Computed properties of Cu3Pd5Ni (Imm2)

Cu3Pd5Ni was built from Pd8Ni (I4/mmm) by replacing 37.5% of the Pd by Cu in an ordered pattern.

How was it computed?
VASP relaxed the cell in PBEsol, with PBE PAW potentials (Ni, Cu, Pd), a 500 eV cutoff, Gaussian smearing of 0.1 eV. A copy was also relaxed with the machine-learned potential MACE-MPA-0.

Computing times, on virtual CPUs of a shared Intel Xeon server
Method | k-points | One run
PBEsol (VASP) | 8×8×8 | not given
MACE-MPA-0 | n/a | under 1 s on 1 CPU
PBEsol+DMFT (w2dynamics) | 10×10×10 | 19 min on 16 CPUs
One run is the wall time to compute the 9-atom cell from scratch, at fixed geometry with those k-points, plus any analysis of its bands, orbitals and charges, which differs between methods. DMFT's k-points and times are for primitive cells, which can have fewer atoms, and one run covers its bands and all the iterations of its loop.

The density of states is a broadened average over interpolated bands, and can be 20% or more from the value at the Fermi level itself. The spins were started parallel, and another order may lie lower.

What does the calculation predict?
Property | PBEsol | MACE-MPA-0
Formation energy (eV/atom) | −0.027 | −0.044
Spin moment per atom (μB) | 0.14 | n/a
Volume per atom (Å³) | 13.17 | 13.94
Bulk modulus (GPa) | n/a | 146
Density of states within 0.4 eV of E_F (states/eV per atom) | 1.29 | n/a

It has no band gap in PBEsol, and the states at the Fermi level are mainly Pd d and Ni d. Dynamical mean-field theory (PBEsol+DMFT in w2dynamics; U = 8.5 eV and J = 0.93 eV on Ni d; U = 5.1 eV and J = 0.7 eV on Pd d) describes the paramagnet at 600 K. Such results depend on U and J. The paramagnet is a Fermi liquid. It has a mass enhancement of 1.3 and unscreened d moments of up to 0.8 μB.

What is known of its stability?
At 0 K, MACE-MPA-0 finds no imaginary vibration in a supercell of 72 atoms. Its PBEsol energy of mixing from Pd8Ni and Cu8Ni in the I4/mmm structure is −38 meV/atom.

Where are the atoms?
{"space_group": "Imm2 (No. 44)", "abc_angstrom": [3.704, 8.004, 7.994], "angles": [90, 90, 90], "sites": [["Ni", "2a", 0, 0, 0.9999], ["Pd", "4d", 0, 0.337, 0.664], ["Cu", "4d", 0, 0.3365, 0.3355], ["Pd", "2a", 0, 0, 0.6788], ["Cu", "2a", 0, 0, 0.3323], ["Pd", "4d", 0, 0.3303, 0.9951]]}